Computed properties of Y4Se5S (P-1)

This crystal was modelled from Y2Se3 (C2/c) by replacing 16.7% of the Se by S in an ordered pattern.

How was it computed?
We optimised the atoms and lattice with plane-wave r2SCAN in our DFT code, keeping the symmetry. We then ran the hybrid HSE06 (VASP) on the result. For comparison we relaxed it with PBEsol (our DFT code).

Computing times, on virtual CPUs of a shared Intel Xeon server
Method | k-points | One run
r2SCAN (our DFT code) | 5×5×4 | 4.1 min on 1 CPU
PBEsol (our DFT code) | 5×5×4 | 2.3 min on 1 CPU
HSE06 (VASP) | 3×3×2 | not given
One run is the wall time to compute the 10-atom cell from scratch, at fixed geometry with those k-points, plus any analysis of its bands, orbitals and charges, which differs between methods.

The formation energy's elemental references include the S8 molecule.

Where are the atoms?
The crystal is triclinic (P-1). Its primitive cell in JSON:
{"lattice_angstrom": [[3.5408, -6.0119, -0.0183], [3.5716, 6.0301, 0.043], [-2.3238, 0.0275, 6.5843]], "species": ["S", "Se", "Se", "Se", "Se", "Se", "Y", "Y", "Y", "Y"], "fractional": [[0.0, 0.5, 0.5], [0.5, 0.0, 0.0], [0.8205, 0.6466, 0.994], [0.1795, 0.3534, 0.006], [0.3505, 0.1781, 0.5017], [0.6495, 0.8219, 0.4983], [0.7612, 0.2461, 0.7465], [0.2388, 0.7539, 0.2535], [0.404, 0.5857, 0.746], [0.596, 0.4143, 0.254]]}

What does the calculation predict?
Property | Method and value
Band gap (eV) | r2SCAN gives 1.68, HSE06 gives 2.12, PBEsol gives 1.08
Formation energy (eV/atom) | r2SCAN gives −2.216, PBEsol gives −1.914
Volume per atom (Å³) | r2SCAN gives 28.23, PBEsol gives 27.10
Mean static permittivity | r2SCAN gives 16.9, PBEsol gives 18.8

In r2SCAN the gap is indirect; the valence edge is mainly Se p; the conduction edge is mainly Y d.

What is known of its stability?
At 0 K, r2SCAN finds no imaginary vibration at the zone centre. Its r2SCAN energy of mixing from Y2Se3 and Y2S3 in the C2/c structure is +10 meV/atom.